Relaxed structures: Ta2Nb4CN2

A uniaxial stress strained Ta2Nb4CN2 along [001]. Positive strain is tensile. Indices refer to the conventional cell of the ordered crystal (C2). On the hexagonal axes of the simpler crystal in which Nb and Ta aren't told apart, [001] is of the type <0001>. The atoms and the rest of the lattice relaxed, so that the only stress is the imposed one.

Ta2Nb4CN2 (C2), relaxed in r2SCAN (VASP):
{"group": "C2", "cell": {"a": 5.337, "b": 9.248, "c": 4.947, "beta": 90.21}, "sites": [["C", "2b", 0, 0.3325, 0.5], ["N", "2a", 0, 0.0022, 0], ["N", "2b", 0, 0.6674, 0.5], ["Nb", "4c", 0.1638, 0.5002, 0.2473], ["Nb", "4c", 0.167, 0.8313, 0.2442], ["Ta", "4c", 0.1693, 0.1674, 0.248]]}

Ta2Nb4CN2 (C2), relaxed in PBEsol (CP2K):
{"group": "C2", "cell": {"a": 5.316, "b": 9.21, "c": 4.94, "beta": 90.44}, "sites": [["C", "2b", 0, 0.3316, 0.5], ["N", "2a", 0, 0.0038, 0], ["N", "2b", 0, 0.6675, 0.5], ["Nb", "4c", 0.1641, 0.5001, 0.248], ["Nb", "4c", 0.1663, 0.8317, 0.2446], ["Ta", "4c", 0.1691, 0.1668, 0.2497]]}

Ta2Nb4CN2 (C2), -1% uniaxial strain along [001], relaxed in r2SCAN (VASP):
{"group": "C2", "cell": {"a": 5.351, "b": 9.274, "c": 4.898, "beta": 90.19}, "sites": [["C", "2b", 0, 0.3325, 0.5], ["N", "2a", 0, 0.0022, 0], ["N", "2b", 0, 0.6674, 0.5], ["Nb", "4c", 0.1638, 0.5002, 0.2472], ["Nb", "4c", 0.1671, 0.8314, 0.244], ["Ta", "4c", 0.1694, 0.1674, 0.2478]]}

Ta2Nb4CN2 (C2), -1% uniaxial strain along [001], relaxed in PBE (VASP):
{"group": "C2", "cell": {"a": 5.361, "b": 9.293, "c": 4.913, "beta": 90.14}, "sites": [["C", "2b", 0, 0.3328, 0.5], ["N", "2a", 0, 0.0017, 0], ["N", "2b", 0, 0.6674, 0.5], ["Nb", "4c", 0.1643, 0.5002, 0.248], ["Nb", "4c", 0.167, 0.8317, 0.245], ["Ta", "4c", 0.1691, 0.1672, 0.2482]]}

Ta2Nb4CN2 (C2), -1% uniaxial strain along [001], relaxed in PBEsol (CP2K):
{"group": "C2", "cell": {"a": 5.331, "b": 9.238, "c": 4.89, "beta": 90.42}, "sites": [["C", "2b", 0, 0.3316, 0.5], ["N", "2a", 0, 0.0038, 0], ["N", "2b", 0, 0.6675, 0.5], ["Nb", "4c", 0.1642, 0.5001, 0.2479], ["Nb", "4c", 0.1663, 0.8317, 0.2444], ["Ta", "4c", 0.1691, 0.1668, 0.2495]]}

Ta2Nb4CN2 (C2), -0.5% uniaxial strain along [001], relaxed in r2SCAN (VASP):
{"group": "C2", "cell": {"a": 5.344, "b": 9.261, "c": 4.923, "beta": 90.2}, "sites": [["C", "2b", 0, 0.3325, 0.5], ["N", "2a", 0, 0.0022, 0], ["N", "2b", 0, 0.6674, 0.5], ["Nb", "4c", 0.1638, 0.5002, 0.2472], ["Nb", "4c", 0.1671, 0.8313, 0.2441], ["Ta", "4c", 0.1693, 0.1674, 0.2479]]}

Ta2Nb4CN2 (C2), -0.5% uniaxial strain along [001], relaxed in PBE (VASP):
{"group": "C2", "cell": {"a": 5.354, "b": 9.279, "c": 4.938, "beta": 90.15}, "sites": [["C", "2b", 0, 0.3328, 0.5], ["N", "2a", 0, 0.0017, 0], ["N", "2b", 0, 0.6674, 0.5], ["Nb", "4c", 0.1643, 0.5002, 0.2481], ["Nb", "4c", 0.167, 0.8317, 0.2451], ["Ta", "4c", 0.169, 0.1672, 0.2483]]}

Ta2Nb4CN2 (C2), -0.5% uniaxial strain along [001], relaxed in PBEsol (CP2K):
{"group": "C2", "cell": {"a": 5.323, "b": 9.224, "c": 4.915, "beta": 90.43}, "sites": [["C", "2b", 0, 0.3316, 0.5], ["N", "2a", 0, 0.0038, 0], ["N", "2b", 0, 0.6675, 0.5], ["Nb", "4c", 0.1641, 0.5001, 0.2479], ["Nb", "4c", 0.1663, 0.8317, 0.2445], ["Ta", "4c", 0.1691, 0.1668, 0.2496]]}

Ta2Nb4CN2 (C2), +0.5% uniaxial strain along [001], relaxed in r2SCAN (VASP):
{"group": "C2", "cell": {"a": 5.329, "b": 9.234, "c": 4.972, "beta": 90.22}, "sites": [["C", "2b", 0, 0.3326, 0.5], ["N", "2a", 0, 0.0022, 0], ["N", "2b", 0, 0.6674, 0.5], ["Nb", "4c", 0.1638, 0.5002, 0.2474], ["Nb", "4c", 0.167, 0.8313, 0.2443], ["Ta", "4c", 0.1692, 0.1674, 0.2482]]}

Ta2Nb4CN2 (C2), +0.5% uniaxial strain along [001], relaxed in PBE (VASP):
{"group": "C2", "cell": {"a": 5.339, "b": 9.252, "c": 4.988, "beta": 90.16}, "sites": [["C", "2b", 0, 0.3328, 0.5], ["N", "2a", 0, 0.0017, 0], ["N", "2b", 0, 0.6674, 0.5], ["Nb", "4c", 0.1643, 0.5002, 0.2482], ["Nb", "4c", 0.167, 0.8316, 0.2453], ["Ta", "4c", 0.1689, 0.1672, 0.2485]]}

Ta2Nb4CN2 (C2), +0.5% uniaxial strain along [001], relaxed in PBEsol (CP2K):
{"group": "C2", "cell": {"a": 5.308, "b": 9.196, "c": 4.964, "beta": 90.45}, "sites": [["C", "2b", 0, 0.3316, 0.5], ["N", "2a", 0, 0.0038, 0], ["N", "2b", 0, 0.6674, 0.5], ["Nb", "4c", 0.1641, 0.5001, 0.248], ["Nb", "4c", 0.1663, 0.8317, 0.2446], ["Ta", "4c", 0.169, 0.1668, 0.2499]]}

Ta2Nb4CN2 (C2), +1% uniaxial strain along [001], relaxed in r2SCAN (VASP):
{"group": "C2", "cell": {"a": 5.322, "b": 9.22, "c": 4.997, "beta": 90.23}, "sites": [["C", "2b", 0, 0.3326, 0.5], ["N", "2a", 0, 0.0022, 0], ["N", "2b", 0, 0.6673, 0.5], ["Nb", "4c", 0.1638, 0.5002, 0.2475], ["Nb", "4c", 0.167, 0.8313, 0.2445], ["Ta", "4c", 0.1691, 0.1674, 0.2483]]}

Ta2Nb4CN2 (C2), +1% uniaxial strain along [001], relaxed in PBE (VASP):
{"group": "C2", "cell": {"a": 5.332, "b": 9.239, "c": 5.012, "beta": 90.17}, "sites": [["C", "2b", 0, 0.3328, 0.5], ["N", "2a", 0, 0.0017, 0], ["N", "2b", 0, 0.6674, 0.5], ["Nb", "4c", 0.1643, 0.5002, 0.2483], ["Nb", "4c", 0.167, 0.8316, 0.2454], ["Ta", "4c", 0.1689, 0.1672, 0.2486]]}

Ta2Nb4CN2 (C2), +1% uniaxial strain along [001], relaxed in PBEsol (CP2K):
{"group": "C2", "cell": {"a": 5.301, "b": 9.182, "c": 4.989, "beta": 90.46}, "sites": [["C", "2b", 0, 0.3317, 0.5], ["N", "2a", 0, 0.0038, 0], ["N", "2b", 0, 0.6674, 0.5], ["Nb", "4c", 0.164, 0.5001, 0.2481], ["Nb", "4c", 0.1663, 0.8317, 0.2447], ["Ta", "4c", 0.169, 0.1668, 0.25]]}

Ta2Nb4CN2 (C2), +1% uniaxial strain along [001], other dimensions held, relaxed in r2SCAN (VASP):
{"group": "C2", "cell": {"a": 5.336, "b": 9.247, "c": 4.997, "beta": 90.21}, "sites": [["C", "2b", 0, 0.3325, 0.5], ["N", "2a", 0, 0.0023, 0], ["N", "2b", 0, 0.6674, 0.5], ["Nb", "4c", 0.1639, 0.5002, 0.2476], ["Nb", "4c", 0.1671, 0.8313, 0.2445], ["Ta", "4c", 0.1692, 0.1674, 0.2483]]}

Ta2Nb4CN2 (C2), +1% uniaxial strain along [001], other dimensions held, relaxed in PBE (VASP):
{"group": "C2", "cell": {"a": 5.346, "b": 9.266, "c": 5.012, "beta": 90.16}, "sites": [["C", "2b", 0, 0.3328, 0.5], ["N", "2a", 0, 0.0018, 0], ["N", "2b", 0, 0.6674, 0.5], ["Nb", "4c", 0.1643, 0.5002, 0.2485], ["Nb", "4c", 0.167, 0.8317, 0.2454], ["Ta", "4c", 0.1689, 0.1672, 0.2487]]}

Ta2Nb4CN2 (C2), +1% uniaxial strain along [001], other dimensions held, relaxed in PBEsol (CP2K):
{"group": "C2", "cell": {"a": 5.314, "b": 9.212, "c": 4.989, "beta": 90.44}, "sites": [["C", "2b", 0, 0.3316, 0.5], ["N", "2a", 0, 0.0038, 0], ["N", "2b", 0, 0.6675, 0.5], ["Nb", "4c", 0.1641, 0.5001, 0.2483], ["Nb", "4c", 0.1664, 0.8317, 0.2447], ["Ta", "4c", 0.169, 0.1668, 0.25]]}
